Y6Rh2Al5GaGe4 (Amm2)

This crystal was built from Y3RhAl3Ge2 (P-62m) by replacing 16.7% of the Al by In in an ordered pattern, then replacing In by Ga.

Structure relaxed by r2SCAN in our DFT code. Relaxed separately: the hybrid HSE06 (our DFT code), PBEsol (our DFT code) and the machine-learned potential SevenNet-l3i5.

Computing times, on virtual CPUs of a shared Intel Xeon server
Method | k-points | One run
r2SCAN (our DFT code) | 5×5×4 | 3.3 min on 2 CPUs
r2SCAN (GPAW) | 5×5×4 | not given
PBEsol (our DFT code) | 5×5×4 | 2.5 min on 2 CPUs
r2SCAN+D3(BJ) (our DFT code) | 5×5×4 | 1.8 min on 2 CPUs
HSE06 (our DFT code) | 5×5×4 | 1.9 min on 16 CPUs
SevenNet-l3i5 | n/a | 1 s on 1 CPU
One run is the wall time to compute the 18-atom cell from scratch, at fixed geometry with those k-points, plus any analysis of its bands, orbitals and charges, which differs between methods.

HSE06 tends to make a metal's bands too wide and its moments too large, so a GGA is often nearer to measurement. The density of states is a broadened average over interpolated bands, and can be 20% or more from the value at the Fermi level itself.

Method | Formation energy (eV/atom) | Volume per atom (Å³) | Bulk modulus (GPa) | Density of states within 0.4 eV of E_F (states/eV per atom)
r2SCAN | −0.962 | 19.63 | n/a | 0.28
HSE06 | −1.020 | 19.54 | n/a | 0.22
PBEsol | −0.920 | 19.16 | n/a | 0.30
SevenNet-l3i5 | −0.899 | 19.70 | 95 | n/a

It has no band gap in r2SCAN. It has none in HSE06 either.

At 0 K, SevenNet-l3i5 finds no imaginary vibration in a supercell of 72 atoms.

The crystal is orthorhombic (Amm2). Its primitive cell in fractional coordinates:
a, b, c = 6.942, 6.961, 8.451 Å; α, β, γ = 90°, 90°, 120.09°
Ga 0 0.23 0.25
Al 0 0.228 0.75
Al 0.2277 0.9993 0.25
Al 0.2289 0.9999 0.75
Al 0.7723 0.7716 0.25
Al 0.7711 0.771 0.75
Ge 0.6622 0.3338 0.25
Ge 0.6675 0.3334 0.75
Ge 0.3378 0.6716 0.25
Ge 0.3325 0.6659 0.75
Y 0 0.5865 0.0021
Y 0 0.5865 0.4979
Y 0.5886 0.0014 0.0009
Y 0.5886 0.0014 0.4991
Y 0.4114 0.4128 0.0009
Y 0.4114 0.4128 0.4991
Rh 0 0.9971 0.9977
Rh 0 0.9971 0.5023